Hexagonal CaHfCu10 from first principles

This crystal was modelled from CaHfPd10 (P6/mmm; itself made from LaPt5 by substitution) by replacing Pd by Cu.

We optimised the atoms and lattice with plane-wave PBEsol in VASP, keeping the symmetry. For comparison we relaxed it with the machine-learned potential PET-OMat-S.

Computing times, on virtual CPUs of a shared server
Method | k-points | One run
PBEsol (VASP) | 7×7×3 | 3.3 min on 1 CPU
PET-OMat-S | n/a | under 1 s on 1 CPU
One run is the wall time to compute the 12-atom cell from scratch, at fixed geometry with those k-points, plus any analysis of its bands, orbitals and charges, which differs between methods.

The density of states is a broadened average over interpolated bands, and can be 20% or more from the value at the Fermi level itself.

data_CaHfCu10
_symmetry_space_group_name_H-M 'P6/mmm'
_symmetry_Int_Tables_number 191
_cell_length_a 4.875
_cell_length_b 4.875
_cell_length_c 8.07
_cell_angle_alpha 90
_cell_angle_beta 90
_cell_angle_gamma 120
loop_
_atom_site_label
_atom_site_fract_x
_atom_site_fract_y
_atom_site_fract_z
Ca1 0 0 0
Cu1 0.3333 0.6667 0
Cu2 0 0.5 0.2532
Cu3 0.3333 0.6667 0.5
Hf1 0 0 0.5

At 0 K, PET-OMat-S finds no imaginary vibration in a supercell of 48 atoms.

Method | Formation energy (eV/atom) | Volume per atom (Å³) | Bulk modulus (GPa) | Density of states within 0.4 eV of E_F (states/eV per atom)
PBEsol | −0.048 | 13.84 | n/a | 0.51
PET-OMat-S | −0.058 | 14.39 | 114 | n/a

It has no band gap in PBEsol, and the states at the Fermi level are mainly Cu d and Cu p.